Hexagonal AlWC2 from first principles

This crystal was modelled from AlNbC2 (P3m1; itself made from NbN by substitution) by replacing Nb by W.

How was it computed?
The DFT code relaxed the cell in PBEsol, with the DFT code's soft PAW datasets, plane waves to 420 eV, Gaussian smearing of 0.1 eV. A copy was also relaxed with the machine-learned potential PET-OMat-S.

Computing times, on virtual CPUs of a shared Intel Xeon (Granite Rapids) server
Method | k-points | One run
PBEsol | 13×13×9 | 26 s on 1 CPU
r2SCAN | 13×13×9 | 14 s on 1 CPU
PET-OMat-S | n/a | under 1 s on 1 CPU
One run is the wall time to compute the 4-atom cell from scratch, at fixed geometry with those k-points, plus any analysis of its bands, orbitals and charges, which differs between methods.

The formation energy's elemental references include diamond-cubic C. The plasma energy is the unscreened one, from the bands' slopes on the Fermi surface, which was sampled on a fine grid of its own, and not on the k-mesh. It is not the plasmon's energy, which is shifted by transitions between bands. Among metals that have been measured, Drude fits to optical data mostly come within 10% of such values for simple and noble metals. They are up to about 40% lower for transition metals and their compounds, and lower still for strongly correlated ones. The mean over directions is a root mean square. Spin-orbit coupling can matter with W: in tests on metals with 5d elements, it lowered the plasma energy by 5% typically and 17% at most. The resistivity is only the part that phonons cause in a perfect, ordered crystal, by the Boltzmann equation with harmonic phonons and no thermal expansion. In tests, half of 39 compounds measured 1.2 to 2 times PBEsol's, in part from their defects. A third measured more, carbides often several times as much, and a few somewhat less. Spin-orbit coupling is left out, and can matter with W: in tests with Ta, W, Re, Ir and Pt, leaving it out put the resistivity 4 to 36% low. The mean over directions is the inverse of the mean conductivity, and is near a polycrystal's value.

Where are the atoms?
The crystal is hexagonal (P-6m2). Its primitive cell in POSCAR format:
AlWC2
1.0
3.5022 0 0
-1.7511 3.033 0
0 0 4.3099
C Al W
2 1 1
Direct
0.3333 0.6667 0.4425
0.6667 0.3333 0.9425
0.3333 0.6667 0.9425
0.6667 0.3333 0.4425

What is known of its stability?
At 0 K, PBEsol finds no imaginary vibration in a supercell of 108 atoms. In PBEsol it is unstable against its elements.

What does the calculation predict?
Method | Formation energy (eV/atom) | Volume per atom (Å³) | Resistivity from phonons at 300 K (mean over directions), in μΩ cm | Drude plasma energy (mean over directions), in eV
PBEsol | 0.195 | 11.45 | 8.4 | 6.06
PET-OMat-S | 0.237 | 11.73 | n/a | n/a

It has no band gap in PBEsol, and the states at the Fermi level are mainly W d.